Crystal record: KNa2LiBr4 (P2/m)

This crystal was modelled from Na3LiCl4 (Cmmm; itself made from NaCl by substitution) by replacing 33.3% of the Na by K in an ordered pattern, then replacing Cl by Br.

The geometry is from LDA (VASP, 520 eV cutoff) under symmetry constraints. Single-point runs followed with the hybrid HSE06@PBE (GPAW). Values from the machine-learned potential PET-MAD-S 1.6 follow a separate relaxation.

Computing times, on virtual CPUs of a shared server
Method | k-points | One run
LDA (VASP) | 4×4×7 | not given
HSE06@PBE (GPAW) | 2×3×4 | 2.4 min on 2 CPUs
PET-MAD-S 1.6 | n/a | under 1 s on 1 CPU
One run is the wall time to compute the 8-atom cell from scratch, at fixed geometry with those k-points, plus any analysis of its bands, orbitals and charges, which differs between methods.

A machine-learned potential finds that this structure, once disturbed, distorts and gains at least 8 meV per atom. The formation energy's elemental references include the Br2 molecule.

data_KNa2LiBr4
_symmetry_space_group_name_H-M 'P2/m'
_symmetry_Int_Tables_number 10
_cell_length_a 7.137
_cell_length_b 4.133
_cell_length_c 7.247
_cell_angle_alpha 90
_cell_angle_beta 109.19
_cell_angle_gamma 90
loop_
_atom_site_label
_atom_site_fract_x
_atom_site_fract_y
_atom_site_fract_z
Li1 0.5 0.5 0.5
K1 0.5 0 0
Na1 0 0.5 0
Na2 0 0 0.5
Br1 0.2529 0 0.2705
Br2 0.242 0.5 0.7216

Property | Method and value
Band gap (eV) | LDA gives 4.06, HSE06@PBE gives 5.48
Formation energy (eV/atom) | LDA gives −1.808, PET-MAD-S 1.6 gives −1.890
Volume per atom (Å³) | LDA gives 25.24, PET-MAD-S 1.6 gives 27.46
Bulk modulus (GPa) | PET-MAD-S 1.6 gives 21
Harmonic-mean electron mass (m_e) | LDA gives 0.329
Harmonic-mean hole mass (m_e) | LDA gives 0.96

In LDA the gap is direct; the valence edge is mainly Br p; the conduction edge is mainly Br s and Na s.

At 0 K, PET-MAD-S 1.6 finds it unstable, with imaginary vibration at the zone centre (down to 75i cm⁻¹).